Magnetic moments of FeNiSiO4 (Pnma)

The starting structure is that of Fe2SiO4 (Pnma), with the Fe on one of its sites replaced by Ni.

Method
VASP relaxed the atoms and the lattice in PBE+U, with PBE PAW potentials (O, Si, Fe_pv, Ni_pv), a 520 eV cutoff, Gaussian smearing of 0.05 eV, U = 5.3 eV on Fe d, U = 6.2 eV on Ni d and 2×4×5 k-points along the computed cell's own vectors. r2SCAN was run once at that geometry, with no U, from the same starting spins. The spins are collinear and spin–orbit coupling is left out, so no moment has an orbital part. An atom's moment is the part within a sphere round it, so the atoms' moments needn't add up to the cell's. In a test, such moments on V to Ni lay typically 0.2 to 0.4 μB from measured ordered moments. In a test, a search of spin orders like the one below ended with antiparallel spins for three in four known antiferromagnets, and with parallel ones for seven in eight ferromagnets.

Computing times, on virtual CPUs of a shared Intel Xeon server
Method | k-points | Work | Runs | Total CPU time
PBE+U (VASP) | 2×4×5 | 1 cell of 28 atoms, relaxed | 6 | 20 h
r2SCAN (VASP) | 2×4×5 | 1 cell of 28 atoms, fixed geometry | 1 | 3.2 h
A total includes any relaxation, mostly from another method's geometry, and further runs for band edges, spin states, other properties or references, whose cells and meshes can differ.

The PBE+U formation energy is against the pure elements, each relaxed by the same method but with no U on Fe or Ni. It includes the fitted corrections of Wang et al. (2021) that the Materials Project uses: −0.687 eV for each O, −2.256 eV for each Fe and −2.541 eV for each Ni. In a test on known compounds, such values lay typically 0.05 eV per atom from measured enthalpies, and over 0.18 in one case of ten. It doesn't show whether the crystal is stable against other compounds.

Results
Net spin moment of the 28-atom cell: PBE+U gives 0.00 μB, r2SCAN gives 0.00 μB
Formation energy: PBE+U gives −2.228 eV/atom
Volume: PBE+U gives 10.97 Å³ per atom

In PBE+U the state given has antiparallel spins that cancel, and a gap at the computed k-points. Its spins started with sizes of 5 μB on Fe and 3 μB on Ni. The crystal was first relaxed from a start with parallel spins, and two other patterns of signs were then tried at that geometry. The lower lay 13 meV per atom of Fe or Ni below the first state, so it was relaxed in its turn and is the one given. The first had parallel spins, with a net moment of 24.00 μB for this cell. An order that wasn't tried may lie lower. The relaxation kept the symmetry of the atoms and their starting spins. Any distortions of under 0.02 Å were then averaged out.

Structure
The crystal is orthorhombic (Pnma). Its 28-atom cell in POSCAR format:
FeNiSiO4
1.0
10.5206 0 0
0 6.1077 0
0 0 4.7781
O Si Fe Ni
16 4 4 4
Direct
0.0884 0.75 0.2354
0.9116 0.25 0.7646
0.4116 0.25 0.7354
0.5884 0.75 0.2646
0.4478 0.75 0.7728
0.5522 0.25 0.2272
0.0522 0.25 0.2728
0.9478 0.75 0.7272
0.1602 0.9662 0.7227
0.8398 0.4662 0.2773
0.3398 0.0338 0.2227
0.6602 0.5338 0.7773
0.8398 0.0338 0.2773
0.1602 0.5338 0.7227
0.6602 0.9662 0.7773
0.3398 0.4662 0.2227
0.0916 0.75 0.5771
0.9084 0.25 0.4229
0.4084 0.25 0.0771
0.5916 0.75 0.9229
0.2774 0.75 0.0172
0.7226 0.25 0.9828
0.2226 0.25 0.5172
0.7774 0.75 0.4828
0 0 0
0 0.5 0
0.5 0 0.5
0.5 0.5 0.5

Spin moments in μB, in the same order of atoms:
PBE+U: 0.07 0.07 −0.07 −0.07 −0.04 −0.04 0.04 0.04 0.03 0.03 −0.03 −0.03 0.03 0.03 −0.03 −0.03 0.00 0.00 0.00 0.00 3.75 3.75 −3.75 −3.75 1.78 1.78 −1.78 −1.78
r2SCAN: 0.10 0.10 −0.10 −0.10 −0.06 −0.06 0.06 0.06 0.04 0.04 −0.04 −0.04 0.04 0.04 −0.04 −0.04 0.00 0.00 0.00 0.00 3.64 3.64 −3.64 −3.64 1.66 1.66 −1.66 −1.66